Computed properties of CuHgInTe3 (Cm)

The starting structure is a calculated one, made by putting other elements into a structure from the Materials Project or the Crystallography Open Database and relaxing it with the learned potential PET-OMat.

Method
r2SCAN: meta-GGA DFT (our DFT code), gave the structure
HSE06: hybrid DFT (VASP), at the r2SCAN geometry
PBEsol: plane-wave DFT (our DFT code), relaxed for itself
MACE-MPA-0: machine-learned potential, relaxed for itself

Computing times, on virtual CPUs of a shared AMD EPYC server
Method | k-points | One run
r2SCAN (our DFT code) | 6×5×6 | 2 min on 1 CPU
PBEsol (our DFT code) | 6×5×6 | 70 s on 1 CPU
r2SCAN+SOC (our DFT code) | 6×5×6 | 5.2 min on 2 CPUs
TASK (VASP) | 6×5×6 | not given
M06-SX (VASP) | 3×3×3 | not given
HSE06 (VASP) | 3×3×3 | not given
MACE-MPA-0 | n/a | under 1 s on 1 CPU
One run is the wall time to compute the 6-atom cell from scratch, at fixed geometry with those k-points, plus any analysis of its bands, orbitals and charges, which differs between methods.

Spin-orbit coupling is left out of the properties listed below, though the crystal holds Hg and Te.

Structure
The crystal is monoclinic (Cm). Its primitive cell in fractional coordinates:
a, b, c = 4.483, 6.354, 7.776 Å; α, β, γ = 114.11°, 106.75°, 90°
Cu 0.0002 0.0007 0.0004
In 0.3377 0.3612 0.6755
Te 0.8456 0.0913 0.6912
Te 0.4994 0.799 0.9988
Te 0.1555 0.3952 0.3111
Hg 0.6595 0.6756 0.3189

In has 4 Te at 2.80 to 2.85 Å; Cu has 4 Te at 2.58 to 2.60 Å; Hg has 4 Te at 2.81 to 2.90 Å.

Properties
Band gap (eV): r2SCAN gives 0.00, HSE06 gives 0.53, PBEsol gives 0.00
Formation energy (eV/atom): r2SCAN gives −0.305, PBEsol gives −0.191, MACE-MPA-0 gives −0.261
Volume per atom (Å³): r2SCAN gives 31.97, PBEsol gives 31.12, MACE-MPA-0 gives 33.16
Bulk modulus (GPa): r2SCAN gives 45, PBEsol gives 47, MACE-MPA-0 gives 40
Shear modulus (GPa): r2SCAN gives 18, PBEsol gives 18, MACE-MPA-0 gives 15
Debye temperature from elasticity (K): r2SCAN gives 176, PBEsol gives 173, MACE-MPA-0 gives 161

It has no band gap in r2SCAN.

Stability
At 0 K, PBEsol finds no imaginary vibration at the zone centre.